Relaxed structures: Ag2CoSn

In Ag2CoSn, the spins of the Co atoms were started parallel, alternating in sign from one plane of Co to the next, or absent. Indices refer to the conventional cell of the ordered crystal (Pm). The atoms, the lattice and the sizes of the moments relaxed in each state.

Ag2CoSn (Pm), spins ferromagnetic, relaxed in PBEsol:
{"group": "Pm", "cell": {"a": 4.928, "b": 4.578, "c": 5.81, "beta": 90.48}, "sites": [["Ag", "1a", 0.1453, 0, 0.2397], ["Ag", "1a", 0.1795, 0, 0.7543], ["Ag", "1a", 0.6805, 0, 0.5029], ["Ag", "1b", 0.8511, 0.5, 0.7579], ["Co", "1b", 0.3672, 0.5, 0.0282], ["Co", "1b", 0.7966, 0.5, 0.2263], ["Sn", "1a", 0.6561, 0, 0.0111], ["Sn", "1b", 0.3237, 0.5, 0.4796]]}

Ag2CoSn (Pm), spins alternating (010) planes, relaxed in PBEsol:
{"group": "Pm", "cell": {"a": 4.93, "b": 4.571, "c": 5.81, "beta": 90.4}, "sites": [["Ag", "1a", 0.3195, 0, 0.4966], ["Ag", "1a", 0.8199, 0, 0.245], ["Ag", "1a", 0.8543, 0, 0.7592], ["Ag", "1b", 0.1492, 0.5, 0.2419], ["Co", "1b", 0.2029, 0.5, 0.7735], ["Co", "1b", 0.6346, 0.5, 0.9743], ["Sn", "1a", 0.3434, 0, 0.9883], ["Sn", "1b", 0.6762, 0.5, 0.5213]]}

Ag2CoSn (Pm), no spin, relaxed in PBEsol:
{"group": "Pm", "cell": {"a": 5.4, "b": 4.342, "c": 5.529, "beta": 91.78}, "sites": [["Ag", "1a", 0.0958, 0, 0.1865], ["Ag", "1a", 0.1937, 0, 0.7026], ["Ag", "1a", 0.6954, 0, 0.5612], ["Ag", "1b", 0.8958, 0.5, 0.8237], ["Co", "1b", 0.395, 0.5, 0.9473], ["Co", "1b", 0.7873, 0.5, 0.2898], ["Sn", "1a", 0.6097, 0, 0.0585], ["Sn", "1b", 0.3272, 0.5, 0.4305]]}
